Orthorhombic In5Zn from first principles

This crystal was modelled from Mg5Zn (Pmma) by replacing Mg by In.

The geometry is from r2SCAN (our DFT code, 500 eV cutoff) under symmetry constraints. Values from the hybrid HSE06 (our DFT code) and PBEsol (our DFT code) follow a separate relaxation.

Computing times, on virtual CPUs of a shared AMD EPYC server
Method | k-points | One run
r2SCAN (our DFT code) | 3×9×4 | 76 s on 1 CPU
r2SCAN (VASP) | 3×9×4 | not given
PBEsol (our DFT code) | 3×9×4 | 48 s on 1 CPU
SCAN (VASP) | 3×9×4 | not given
HSE06 (our DFT code) | 3×9×4 | 42 s on 8 CPUs
HSE12s (our DFT code) | 3×9×4 | 46 s on 8 CPUs
One run is the wall time to compute the 12-atom cell from scratch, at fixed geometry with those k-points, plus any analysis of its bands, orbitals and charges, which differs between methods.

A machine-learned potential finds that this structure, once disturbed, distorts and gains at least 8 meV per atom. HSE06 tends to make a metal's bands too wide and its moments too large, so a GGA is often nearer to measurement. The density of states is a broadened average over interpolated bands, and can be 20% or more from the value at the Fermi level itself.

The crystal is orthorhombic (Pmma). Its primitive cell in POSCAR format:
In5Zn
1.0
9.1387 0 0
0 3.6251 0
0 0 8.9564
In Zn
10 2
Direct
0 0 0
0.5 0 0
0.25 0 0.4414
0.75 0 0.5586
0.25 0.5 0.1351
0.75 0.5 0.8649
0.0441 0.5 0.6726
0.9559 0.5 0.3274
0.4559 0.5 0.6726
0.5441 0.5 0.3274
0.25 0 0.8113
0.75 0 0.1887

Property | Method and value
Formation energy (eV/atom) | r2SCAN gives 0.048, HSE06 gives 0.040, PBEsol gives 0.048
Volume per atom (Å³) | r2SCAN gives 24.73, HSE06 gives 25.16, PBEsol gives 24.02
Bulk modulus (GPa) | PBEsol gives 45
Density of states within 0.4 eV of E_F (states/eV per atom) | r2SCAN gives 0.40, HSE06 gives 0.38, PBEsol gives 0.42
Highest phonon at Γ (cm⁻¹) | HSE06 gives 155, PBEsol gives 159

It has no band gap in r2SCAN, and the states at the Fermi level are mainly In p and In s. It has none in HSE06 or HSE12s either. r2SCAN+D4 in our DFT code has no result, as its dispersion term jumps near this geometry.

At 0 K, HSE06 finds a vibration that is very soft or unstable. In r2SCAN it is unstable against its elements.